Relaxed structures: Nb3W

In Nb3W, one W atom in 8 was replaced by Mo, In or Ta. All runs used one cell of 32 atoms, in which the atoms and the lattice relaxed.

Mo substituting for W in Nb3W (Fm-3m), 1 in 8, relaxed in PBE (VASP):
{"group": "Fm-3m", "cell": {"a": 13.077}, "sites": [["Mo", "4a", 0, 0, 0], ["Nb", "8c", 0.25, 0.25, 0.25], ["Nb", "24e", 0, 0, 0.2509], ["Nb", "32f", 0.1247, 0.1247, 0.1247], ["Nb", "32f", 0.1252, 0.1252, 0.3748], ["W", "4b", 0, 0, 0.5], ["W", "24d", 0, 0.25, 0.25]]}

In substituting for W in Nb3W (Fm-3m), 1 in 8, relaxed in PBE (VASP):
{"group": "Fm-3m", "cell": {"a": 13.118}, "sites": [["In", "4a", 0, 0, 0], ["Nb", "8c", 0.25, 0.25, 0.25], ["Nb", "24e", 0, 0, 0.2494], ["Nb", "32f", 0.1251, 0.1251, 0.3749], ["Nb", "32f", 0.1277, 0.1277, 0.1277], ["W", "4b", 0, 0, 0.5], ["W", "24d", 0, 0.25, 0.25]]}

Ta substituting for W in Nb3W (Fm-3m), 1 in 8, relaxed in PBE (VASP):
{"group": "Fm-3m", "cell": {"a": 13.1}, "sites": [["Nb", "8c", 0.25, 0.25, 0.25], ["Nb", "24e", 0, 0, 0.2489], ["Nb", "32f", 0.1247, 0.1247, 0.3753], ["Nb", "32f", 0.1264, 0.1264, 0.1264], ["Ta", "4a", 0, 0, 0], ["W", "4b", 0, 0, 0.5], ["W", "24d", 0, 0.25, 0.25]]}
